Relaxed structures: LaY2LuO6

In LaY2LuO6, every Y atom was replaced by Al or Sc. Each began in the structure of LaY2LuO6, and the atoms and the lattice relaxed within its symmetry.

LaY2LuO6 (P3m1), relaxed in LDA (VASP):
{"group": "P3m1", "cell": {"a": 3.668, "c": 11.478}, "sites": [["La", "1b", "1/3", "2/3", 0.121], ["Lu", "1b", "1/3", "2/3", 0.6224], ["O", "1a", 0, 0, 0.5077], ["O", "1a", 0, 0, 0.9888], ["O", "1b", "1/3", "2/3", 0.3368], ["O", "1b", "1/3", "2/3", 0.8151], ["O", "1c", "2/3", "1/3", 0.1888], ["O", "1c", "2/3", "1/3", 0.6698], ["Y", "1c", "2/3", "1/3", 0.3858], ["Y", "1c", "2/3", "1/3", 0.8638]]}

LaY2LuO6 (P3m1), relaxed in r2SCAN+D3(BJ) (our DFT code):
{"group": "P3m1", "cell": {"a": 3.702, "c": 11.709}, "sites": [["La", "1b", "1/3", "2/3", 0.1213], ["Lu", "1b", "1/3", "2/3", 0.6232], ["O", "1a", 0, 0, 0.5083], ["O", "1a", 0, 0, 0.9881], ["O", "1b", "1/3", "2/3", 0.3374], ["O", "1b", "1/3", "2/3", 0.8143], ["O", "1c", "2/3", "1/3", 0.1886], ["O", "1c", "2/3", "1/3", 0.6701], ["Y", "1c", "2/3", "1/3", 0.3858], ["Y", "1c", "2/3", "1/3", 0.8629]]}

LaAl2LuO6 (P3m1), unstable to distortion according to a learned potential, relaxed in PBEsol (our DFT code):
{"group": "P3m1", "cell": {"a": 3.372, "c": 12.473}, "sites": [["Al", "1c", "2/3", "1/3", 0.3515], ["Al", "1c", "2/3", "1/3", 0.8303], ["La", "1b", "1/3", "2/3", 0.0955], ["Lu", "1b", "1/3", "2/3", 0.5933], ["O", "1a", 0, 0, 0.0009], ["O", "1a", 0, 0, 0.5182], ["O", "1b", "1/3", "2/3", 0.3668], ["O", "1b", "1/3", "2/3", 0.8457], ["O", "1c", "2/3", "1/3", 0.2093], ["O", "1c", "2/3", "1/3", 0.6884]]}

LaAl2LuO6 (P3m1), unstable to distortion according to a learned potential, relaxed in LDA (VASP):
{"group": "P3m1", "cell": {"a": 3.357, "c": 12.111}, "sites": [["Al", "1c", "2/3", "1/3", 0.3557], ["Al", "1c", "2/3", "1/3", 0.834], ["La", "1b", "1/3", "2/3", 0.0955], ["Lu", "1b", "1/3", "2/3", 0.5937], ["O", "1a", 0, 0, 0.5147], ["O", "1a", 0, 0, 0.9965], ["O", "1b", "1/3", "2/3", 0.3674], ["O", "1b", "1/3", "2/3", 0.8457], ["O", "1c", "2/3", "1/3", 0.209], ["O", "1c", "2/3", "1/3", 0.6877]]}

LaAl2LuO6 (P3m1), unstable to distortion according to a learned potential, relaxed in r2SCAN+D3(BJ) (our DFT code):
{"group": "P3m1", "cell": {"a": 3.35, "c": 12.821}, "sites": [["Al", "1c", "2/3", "1/3", 0.348], ["Al", "1c", "2/3", "1/3", 0.8263], ["La", "1b", "1/3", "2/3", 0.0959], ["Lu", "1b", "1/3", "2/3", 0.5941], ["O", "1a", 0, 0, 0.0031], ["O", "1a", 0, 0, 0.5213], ["O", "1b", "1/3", "2/3", 0.366], ["O", "1b", "1/3", "2/3", 0.8445], ["O", "1c", "2/3", "1/3", 0.2111], ["O", "1c", "2/3", "1/3", 0.6897]]}

LaSc2LuO6 (P3m1), unstable to distortion according to a learned potential, relaxed in r2SCAN (our DFT code):
{"group": "P3m1", "cell": {"a": 3.585, "c": 11.529}, "sites": [["La", "1b", "1/3", "2/3", 0.1109], ["Lu", "1b", "1/3", "2/3", 0.6139], ["O", "1a", 0, 0, 0.5097], ["O", "1a", 0, 0, 0.9884], ["O", "1b", "1/3", "2/3", 0.3496], ["O", "1b", "1/3", "2/3", 0.8237], ["O", "1c", "2/3", "1/3", 0.1971], ["O", "1c", "2/3", "1/3", 0.6779], ["Sc", "1c", "2/3", "1/3", 0.3763], ["Sc", "1c", "2/3", "1/3", 0.8527]]}

LaSc2LuO6 (P3m1), unstable to distortion according to a learned potential, relaxed in PBEsol (our DFT code):
{"group": "P3m1", "cell": {"a": 3.572, "c": 11.39}, "sites": [["La", "1b", "1/3", "2/3", 0.1109], ["Lu", "1b", "1/3", "2/3", 0.6137], ["O", "1a", 0, 0, 0.5089], ["O", "1a", 0, 0, 0.989], ["O", "1b", "1/3", "2/3", 0.3488], ["O", "1b", "1/3", "2/3", 0.8245], ["O", "1c", "2/3", "1/3", 0.1964], ["O", "1c", "2/3", "1/3", 0.6778], ["Sc", "1c", "2/3", "1/3", 0.3761], ["Sc", "1c", "2/3", "1/3", 0.8538]]}

LaSc2LuO6 (P3m1), unstable to distortion according to a learned potential, relaxed in LDA (VASP):
{"group": "P3m1", "cell": {"a": 3.552, "c": 11.203}, "sites": [["La", "1b", "1/3", "2/3", 0.1115], ["Lu", "1b", "1/3", "2/3", 0.6138], ["O", "1a", 0, 0, 0.5078], ["O", "1a", 0, 0, 0.9876], ["O", "1b", "1/3", "2/3", 0.3486], ["O", "1b", "1/3", "2/3", 0.8241], ["O", "1c", "2/3", "1/3", 0.1966], ["O", "1c", "2/3", "1/3", 0.677], ["Sc", "1c", "2/3", "1/3", 0.3779], ["Sc", "1c", "2/3", "1/3", 0.8551]]}

LaSc2LuO6 (P3m1), unstable to distortion according to a learned potential, relaxed in r2SCAN+D3(BJ) (our DFT code):
{"group": "P3m1", "cell": {"a": 3.577, "c": 11.456}, "sites": [["La", "1b", "1/3", "2/3", 0.1111], ["Lu", "1b", "1/3", "2/3", 0.6139], ["O", "1a", 0, 0, 0.5091], ["O", "1a", 0, 0, 0.9877], ["O", "1b", "1/3", "2/3", 0.3496], ["O", "1b", "1/3", "2/3", 0.8236], ["O", "1c", "2/3", "1/3", 0.1972], ["O", "1c", "2/3", "1/3", 0.6775], ["Sc", "1c", "2/3", "1/3", 0.3771], ["Sc", "1c", "2/3", "1/3", 0.8533]]}

LaSc2LuO6 (P3m1), held on the lattice of LaY2LuO6, relaxed in r2SCAN (our DFT code):
{"group": "P3m1", "cell": {"a": 3.71, "c": 11.776}, "sites": [["La", "1b", "1/3", "2/3", 0.1084], ["Lu", "1b", "1/3", "2/3", 0.6101], ["O", "1a", 0, 0, 0.5163], ["O", "1a", 0, 0, 0.9976], ["O", "1b", "1/3", "2/3", 0.3538], ["O", "1b", "1/3", "2/3", 0.8244], ["O", "1c", "2/3", "1/3", 0.1969], ["O", "1c", "2/3", "1/3", 0.6774], ["Sc", "1c", "2/3", "1/3", 0.3699], ["Sc", "1c", "2/3", "1/3", 0.8452]]}

LaSc2LuO6 (P3m1), held on the lattice of LaY2LuO6, relaxed in PBEsol (our DFT code):
{"group": "P3m1", "cell": {"a": 3.692, "c": 11.642}, "sites": [["La", "1b", "1/3", "2/3", 0.109], ["Lu", "1b", "1/3", "2/3", 0.6108], ["O", "1a", 0, 0, 0.5151], ["O", "1a", 0, 0, 0.9975], ["O", "1b", "1/3", "2/3", 0.3523], ["O", "1b", "1/3", "2/3", 0.8249], ["O", "1c", "2/3", "1/3", 0.1959], ["O", "1c", "2/3", "1/3", 0.6775], ["Sc", "1c", "2/3", "1/3", 0.3701], ["Sc", "1c", "2/3", "1/3", 0.8469]]}

LaSc2LuO6 (P3m1), held on the lattice of LaY2LuO6, relaxed in LDA (VASP):
{"group": "P3m1", "cell": {"a": 3.668, "c": 11.478}, "sites": [["La", "1b", "1/3", "2/3", 0.1104], ["Lu", "1b", "1/3", "2/3", 0.6121], ["O", "1a", 0, 0, 0.5132], ["O", "1a", 0, 0, 0.9949], ["O", "1b", "1/3", "2/3", 0.3513], ["O", "1b", "1/3", "2/3", 0.8239], ["O", "1c", "2/3", "1/3", 0.1958], ["O", "1c", "2/3", "1/3", 0.6769], ["Sc", "1c", "2/3", "1/3", 0.3725], ["Sc", "1c", "2/3", "1/3", 0.849]]}

LaSc2LuO6 (P3m1), held on the lattice of LaY2LuO6, relaxed in r2SCAN+D3(BJ) (our DFT code):
{"group": "P3m1", "cell": {"a": 3.702, "c": 11.709}, "sites": [["La", "1b", "1/3", "2/3", 0.1091], ["Lu", "1b", "1/3", "2/3", 0.6109], ["O", "1a", 0, 0, 0.5153], ["O", "1a", 0, 0, 0.9961], ["O", "1b", "1/3", "2/3", 0.3533], ["O", "1b", "1/3", "2/3", 0.824], ["O", "1c", "2/3", "1/3", 0.1967], ["O", "1c", "2/3", "1/3", 0.6773], ["Sc", "1c", "2/3", "1/3", 0.371], ["Sc", "1c", "2/3", "1/3", 0.8463]]}
